Relaxed structures: FeCo2

The amount of Pt in FeCo2 was varied, by putting it in place of one Fe atom in cells of 27 and 12 atoms. In each cell the atoms and the lattice relaxed.

FeCo2 (P-3m1), spin-polarized, relaxed in PBEsol (GPAW):
{"group": "P-3m1", "cell": {"a": 2.473, "c": 6.097}, "sites": [["Co", "2d", "1/3", "2/3", 0.8375], ["Fe", "1b", 0, 0, 0.5]]}

Pt substituting for Fe in FeCo2 (P-3m1), 11.1% Pt, spin-polarized, relaxed in PBEsol (GPAW):
{"group": "R-3m", "cell": {"a": 7.478, "c": 18.385}, "sites": [["Co", "18h", 0.1091, 0.5545, 0.5529], ["Co", "18h", 0.1106, 0.2212, 0.5536], ["Co", "18h", 0.1107, 0.5554, 0.8873], ["Fe", "6c", 0, 0, 0.3335], ["Fe", "18f", 0, 0.3372, 0], ["Pt", "3a", 0, 0, 0]]}

Pt substituting for Fe in FeCo2 (P-3m1), 25% Pt, spin-polarized, relaxed in PBEsol (GPAW):
{"group": "P-3m1", "cell": {"a": 5.03, "c": 6.124}, "sites": [["Co", "2d", "1/3", "2/3", 0.1649], ["Co", "6i", 0.1686, 0.3371, 0.8419], ["Fe", "3f", 0, 0.5, 0.5], ["Pt", "1b", 0, 0, 0.5]]}
